Relaxed structures: RbLuSe2

In RbLuSe2, one Rb atom in 7 was replaced by K, Cs or Ba. All runs used one cell of 28 atoms, in which the atoms and the lattice relaxed.

K substituting for Rb in RbLuSe2 (R-3m), 1 in 7, relaxed in PBE (VASP):
{"group": "R-3", "cell": {"a": 11.008, "c": 23.821}, "sites": [["K", "3a", 0, 0, 0], ["Lu", "3b", 0, 0, 0.5], ["Lu", "18f", 0.047, 0.8091, 0.1667], ["Rb", "18f", 0.0481, 0.8096, 0.6666], ["Se", "6c", 0, 0, 0.2308], ["Se", "18f", 0.0471, 0.8108, 0.898], ["Se", "18f", 0.0481, 0.8095, 0.436]]}

Cs substituting for Rb in RbLuSe2 (R-3m), 1 in 7, relaxed in PBE (VASP):
{"group": "R-3", "cell": {"a": 11.03, "c": 24.122}, "sites": [["Cs", "3a", 0, 0, 0], ["Lu", "3b", 0, 0, 0.5], ["Lu", "18f", 0.0486, 0.2384, 0.1667], ["Rb", "18f", 0.0471, 0.2377, 0.6667], ["Se", "6c", 0, 0, 0.2303], ["Se", "18f", 0.047, 0.2375, 0.4362], ["Se", "18f", 0.0482, 0.2403, 0.8961]]}

Ba substituting for Rb in RbLuSe2 (R-3m), 1 in 7, spin-polarized, relaxed in PBE (VASP):
{"group": "R-3", "cell": {"a": 11.027, "c": 23.529}, "sites": [["Ba", "3a", 0, 0, 0], ["Lu", "3b", 0, 0, 0.5], ["Lu", "18f", 0.0477, 0.2384, 0.1664], ["Rb", "18f", 0.0436, 0.2318, 0.6667], ["Se", "6c", 0, 0, 0.2299], ["Se", "18f", 0.0474, 0.2362, 0.9003], ["Se", "18f", 0.0481, 0.2393, 0.4358]]}
